Trigonal ZnHgHf2O6 from first principles

This crystal was modelled from HgSnO3 (R3c; itself made from Al2O3 by substitution) by replacing Sn by Hf, then making a 1 + 1 superlattice of Hg and Zn (0001) planes (on the ordered crystal's own axes).

Quantum ESPRESSO relaxed the cell in PBEsol, with GBRV 1.5 ultrasoft PBEsol pseudopotentials, cutoffs of 45 Ry for the orbitals and 360 Ry for the density, and Gaussian smearing of 0.02 eV. That geometry also served for the hybrid PBE0@PBE (GPAW). A copy was also relaxed with the machine-learned potential MACE-MPA-0.

Computing times, on virtual CPUs of a shared server
Method | k-points | One run
PBEsol (Quantum ESPRESSO) | 6×6×6 | 2.3 min on 4 CPUs
mBJ (VASP) | 6×6×6 | not given
PBE0@PBE (GPAW) | 3×3×3 | not given
MACE-MPA-0 | n/a | under 1 s on 1 CPU
One run is the wall time to compute the 10-atom cell from scratch, at fixed geometry with those k-points, plus any analysis of its bands, orbitals and charges, which differs between methods.

Spin-orbit coupling is left out of the properties listed below, though the crystal holds Hg.

The crystal is trigonal (R32). Its primitive cell in POSCAR format:
ZnHgHf2O6
1.0
5.4348 0 0
-2.7174 4.7067 0
2.7174 1.5689 4.8158
O Hf Zn Hg
6 2 1 1
Direct
0.3994 0.4 0.8
0.1576 0.9 0.3
0.8 0.9994 0.8
0.2006 0.8006 0.8
0.8 0.2576 0.3
0.4424 0.5424 0.3
0.2953 0.6476 0.0571
0.3047 0.1524 0.5429
0.8 0.9 0.3
0.8 0.4 0.8

Hf has 6 O at 2.07 to 2.10 Å; Zn has 3 O at 1.94 Å; Hg has 3 O at 2.18 Å.

Property | PBEsol | PBE0@PBE | MACE-MPA-0
Band gap (eV) | 1.87 | 4.21 | n/a
Formation energy (eV/atom) | −2.467 | n/a | −2.557
Volume per atom (Å³) | 12.32 | n/a | 12.70
Bulk modulus (GPa) | n/a | n/a | 174

In PBEsol the gap is nearly direct; the valence edge is mainly O p; the conduction edge is mainly Hg s and O p.

At 0 K, MACE-MPA-0 finds a vibration that is very soft or unstable.